RuCoRh (P3m1)

RuCoRh was derived from RuCo2 (P-3m1; itself made from Co by substitution) by replacing 50% of the Co by Rh in an ordered pattern.

PBEsol: plane-wave DFT (VASP), gave the structure
MACE-MPA-0: machine-learned potential, relaxed for itself
SCAN: meta-GGA DFT (VASP), at the PBEsol geometry

Computing times, on virtual CPUs of a shared server
Method | k-points | One run
PBEsol (VASP) | 16×16×6 | 3.1 min on 1 CPU
SCAN (VASP) | 16×16×6 | 16 min on 2 CPUs
MACE-MPA-0 | n/a | under 1 s on 1 CPU
One run is the wall time to compute the 3-atom cell from scratch, at fixed geometry with those k-points, plus any analysis of its bands, orbitals and charges, which differs between methods.

The density of states is a broadened average over interpolated bands, and can be 20% or more from the value at the Fermi level itself. The Fermi velocity is from interpolated bands, which at times puts it 10 to 20% too low. The spins were started parallel, and another order may lie lower.

The crystal is trigonal (P3m1). Its primitive cell in POSCAR format:
RuCoRh
1.0
2.6229 0 0
-1.3114 2.2715 0
0 0 6.3042
Rh Co Ru
1 1 1
Direct
0.3333 0.6667 0.6608
0.6667 0.3333 0.3288
0 0 0.0104

At 0 K, MACE-MPA-0 finds no imaginary vibration in a supercell of 48 atoms. In PBEsol it is unstable against its elements.

Formation energy (eV/atom): PBEsol gives 0.118, MACE-MPA-0 gives 0.129
Spin moment per atom (μB): PBEsol gives 0.46, SCAN gives 0.70
Volume per atom (Å³): PBEsol gives 12.52, MACE-MPA-0 gives 13.19
Bulk modulus (GPa): MACE-MPA-0 gives 266
Density of states at E_F (states/eV per atom): PBEsol gives 1.28, SCAN gives 1.02
Mean Fermi velocity (10⁵ m/s): PBEsol gives 3.9, SCAN gives 4.3

It has no band gap in PBEsol, and the states at the Fermi level are mainly Co d, Ru d and Rh d.